Relaxed structures: NbCdI4

In NbCdI4, every Cd atom was replaced by Zn or Hg. Each began in the structure of NbCdI4, and the atoms and the lattice relaxed within its symmetry.

NbCdI4 (C2/m), relaxed in BEEF-vdW (VASP):
{"group": "C2/m", "cell": {"a": 15.696, "b": 3.97, "c": 8.107, "beta": 115.46}, "sites": [["Cd", "2a", 0, 0, 0], ["I", "4i", 0.1177, 0, 0.7602], ["I", "4i", 0.1187, 0.5, 0.3235], ["Nb", "2d", 0, 0.5, 0.5]]}

NbCdI4 (C2/m), relaxed in r2SCAN+rVV10 (our DFT code):
{"group": "C2/m", "cell": {"a": 14.936, "b": 3.887, "c": 7.755, "beta": 116.42}, "sites": [["Cd", "2a", 0, 0, 0], ["I", "4i", 0.124, 0.5, 0.3167], ["I", "4i", 0.1243, 0, 0.7754], ["Nb", "2d", 0, 0.5, 0.5]]}

NbZnI4 (C2/m), relaxed in rVV10 (our DFT code):
{"group": "C2/m", "cell": {"a": 14.797, "b": 3.914, "c": 7.614, "beta": 116.86}, "sites": [["I", "4i", 0.1236, 0.5, 0.3075], ["I", "4i", 0.1269, 0, 0.7861], ["Nb", "2d", 0, 0.5, 0.5], ["Zn", "2a", 0, 0, 0]]}

NbZnI4 (C2/m), relaxed in BEEF-vdW (VASP):
{"group": "C2/m", "cell": {"a": 15.699, "b": 3.939, "c": 7.668, "beta": 115.13}, "sites": [["I", "4i", 0.1146, 0.5, 0.3024], ["I", "4i", 0.117, 0, 0.7734], ["Nb", "2d", 0, 0.5, 0.5], ["Zn", "2a", 0, 0, 0]]}

NbZnI4 (C2/m), relaxed in r2SCAN+rVV10 (our DFT code):
{"group": "C2/m", "cell": {"a": 14.872, "b": 3.845, "c": 7.384, "beta": 116.18}, "sites": [["I", "4i", 0.1201, 0.5, 0.2972], ["I", "4i", 0.1233, 0, 0.7888], ["Nb", "2d", 0, 0.5, 0.5], ["Zn", "2a", 0, 0, 0]]}

NbZnI4 (C2/m), relaxed in HSE06+D3(BJ) (our DFT code):
{"group": "C2/m", "cell": {"a": 14.374, "b": 3.748, "c": 7.289, "beta": 116.41}, "sites": [["I", "4i", 0.125, 0.5, 0.3015], ["I", "4i", 0.1266, 0, 0.7924], ["Nb", "2d", 0, 0.5, 0.5], ["Zn", "2a", 0, 0, 0]]}

NbHgI4 (C2/m), unstable to distortion according to a learned potential, relaxed in rVV10 (our DFT code):
{"group": "C2/m", "cell": {"a": 14.633, "b": 3.901, "c": 8.875, "beta": 118.08}, "sites": [["Hg", "2a", 0, 0, 0], ["I", "4i", 0.1277, 0.5, 0.3539], ["I", "4i", 0.1324, 0, 0.751], ["Nb", "2d", 0, 0.5, 0.5]]}

NbHgI4 (C2/m), unstable to distortion according to a learned potential, relaxed in r2SCAN+rVV10 (our DFT code):
{"group": "C2/m", "cell": {"a": 14.678, "b": 3.844, "c": 8.724, "beta": 116.42}, "sites": [["Hg", "2a", 0, 0, 0], ["I", "4i", 0.1261, 0, 0.7454], ["I", "4i", 0.1266, 0.5, 0.351], ["Nb", "2d", 0, 0.5, 0.5]]}

NbHgI4 (C2/m), unstable to distortion according to a learned potential, relaxed in HSE06+D3(BJ) (our DFT code):
{"group": "C2/m", "cell": {"a": 14.192, "b": 3.764, "c": 8.548, "beta": 117.56}, "sites": [["Hg", "2a", 0, 0, 0], ["I", "4i", 0.1288, 0.5, 0.3514], ["I", "4i", 0.1322, 0, 0.7547], ["Nb", "2d", 0, 0.5, 0.5]]}

NbHgI4 (C2/m), unstable to distortion according to a learned potential, relaxed in LDA (SIESTA) (doubtful: it relaxed to a cell whose proportions differ from the given one's by over 8%):
{"group": "C2/m", "cell": {"a": 14.278, "b": 3.773, "c": 7.925, "beta": 116.6}, "sites": [["Hg", "2a", 0, 0, 0], ["I", "4i", 0.1284, 0, 0.77], ["I", "4i", 0.1296, 0.5, 0.3334], ["Nb", "2d", 0, 0.5, 0.5]]}

NbZnI4 (C2/m), held on the lattice of NbCdI4, relaxed in rVV10 (our DFT code):
{"group": "C2/m", "cell": {"a": 14.826, "b": 3.942, "c": 8.018, "beta": 117.23}, "sites": [["I", "4i", 0.1207, 0.5, 0.3131], ["I", "4i", 0.1274, 0, 0.7744], ["Nb", "2d", 0, 0.5, 0.5], ["Zn", "2a", 0, 0, 0]]}

NbZnI4 (C2/m), held on the lattice of NbCdI4, relaxed in BEEF-vdW (VASP):
{"group": "C2/m", "cell": {"a": 15.69, "b": 3.97, "c": 8.11, "beta": 115.48}, "sites": [["I", "4i", 0.1122, 0.5, 0.3103], ["I", "4i", 0.1179, 0, 0.7593], ["Nb", "2d", 0, 0.5, 0.5], ["Zn", "2a", 0, 0, 0]]}

NbZnI4 (C2/m), held on the lattice of NbCdI4, relaxed in r2SCAN+rVV10 (our DFT code):
{"group": "C2/m", "cell": {"a": 14.937, "b": 3.886, "c": 7.755, "beta": 116.44}, "sites": [["I", "4i", 0.1158, 0.5, 0.2977], ["I", "4i", 0.1227, 0, 0.7779], ["Nb", "2d", 0, 0.5, 0.5], ["Zn", "2a", 0, 0, 0]]}

NbZnI4 (C2/m), held on the lattice of NbCdI4, relaxed in HSE06+D3(BJ) (our DFT code):
{"group": "C2/m", "cell": {"a": 14.412, "b": 3.781, "c": 7.67, "beta": 116.67}, "sites": [["I", "4i", 0.1211, 0.5, 0.3024], ["I", "4i", 0.1257, 0, 0.7824], ["Nb", "2d", 0, 0.5, 0.5], ["Zn", "2a", 0, 0, 0]]}
